Tetragonal MoRhCo2 from first principles

This crystal was built from TaRhCo2 (P4/mmm; itself made from TaCo3 by substitution) by replacing Ta by Mo.

The geometry is from PBEsol (420 eV cutoff) under symmetry constraints. Values from the machine-learned potential MACE-MPA-0 follow a separate relaxation.

Computing times, on virtual CPUs of a shared Intel Xeon (Granite Rapids) server
Method | k-points | One run
PBEsol | 11×11×11 | 2.3 min on 1 CPU
MACE-MPA-0 | n/a | under 1 s on 1 CPU
One run is the wall time to compute the 4-atom cell from scratch, at fixed geometry with those k-points, plus any analysis of its bands, orbitals and charges, which differs between methods.

The density of states is a broadened average over interpolated bands, and can be 20% or more from the value at the Fermi level itself. The Fermi velocity is from interpolated bands, which at times puts it 10 to 20% too low. The spins were started parallel, and another order may lie lower.

The crystal is tetragonal (P4/mmm). Its primitive cell in extended XYZ format, in Å:
4
Lattice="3.6728 0 0 0 3.6728 0 0 0 3.5861" pbc="T T T"
Co 1.836 0 1.793
Co 0 1.836 1.793
Rh 1.836 1.836 0
Mo 0 0 0

Formation energy (eV/atom): PBEsol gives −0.073, MACE-MPA-0 gives −0.019
Spin moment per atom (μB): PBEsol gives 0.14
Volume per atom (Å³): PBEsol gives 12.09, MACE-MPA-0 gives 12.70
Bulk modulus (GPa): MACE-MPA-0 gives 245
Density of states at E_F (states/eV per atom): PBEsol gives 0.83
Mean Fermi velocity (10⁵ m/s): PBEsol gives 2.9

It has no band gap in PBEsol, and the states at the Fermi level are mainly Co d.

At 0 K, MACE-MPA-0 finds no imaginary vibration in a supercell of 32 atoms.